Sn3In2Se6 (P-31m)

This crystal was built from Sn3Sb2Se6 (P-3) by replacing Sb by In.

Method
r2SCAN: meta-GGA DFT (VASP), gave the structure
PBEsol: plane-wave DFT (VASP), relaxed for itself
MACE-MPA-0: machine-learned potential, relaxed for itself

Computing times, on virtual CPUs of a shared Intel Xeon server
Method | k-points | One run
r2SCAN (VASP) | 6×6×5 | 4.2 min on 2 CPUs
PBEsol (VASP) | 6×6×5 | 3.8 min on 1 CPU
HSE06 (VASP) | 6×6×6 | 52 min on 16 CPUs
MACE-MPA-0 | n/a | under 1 s on 1 CPU
One run is the wall time to compute the 11-atom cell from scratch, at fixed geometry with those k-points, plus any analysis of its bands, orbitals and charges, which differs between methods. HSE06 (VASP) takes its exact exchange from every second k-point along each axis.

The density of states is a broadened average over interpolated bands, and can be 20% or more from the value at the Fermi level itself.

Structure
The crystal is trigonal (P-31m). Its primitive cell in extended XYZ format, in Å:
11
Lattice="3.4997 0 6.0617 3.4997 0 -6.0617 0 7.158 0" pbc="T T T"
Se 1.214 5.5 -2.103
Se 2.285 1.658 -3.958
Se 4.571 5.5 0
Se 2.429 1.658 0
Se 1.214 5.5 2.103
Se 2.285 1.658 3.958
Sn 0 0 0
Sn 3.5 3.579 -2.021
Sn 3.5 3.579 2.021
In 3.5 0 -2.021
In 3.5 0 2.021

Properties
Property | r2SCAN | PBEsol | MACE-MPA-0
Formation energy (eV/atom) | −0.469 | −0.419 | −0.424
Volume per atom (Å³) | 27.61 | 26.72 | 28.46
Bulk modulus (GPa) | n/a | n/a | 41
Density of states within 0.4 eV of E_F (states/eV per atom) | 0.18 | 0.22 | n/a

It has no band gap in r2SCAN. It has none in HSE06 either.

Stability
At 0 K, MACE-MPA-0 finds no imaginary vibration at the zone centre.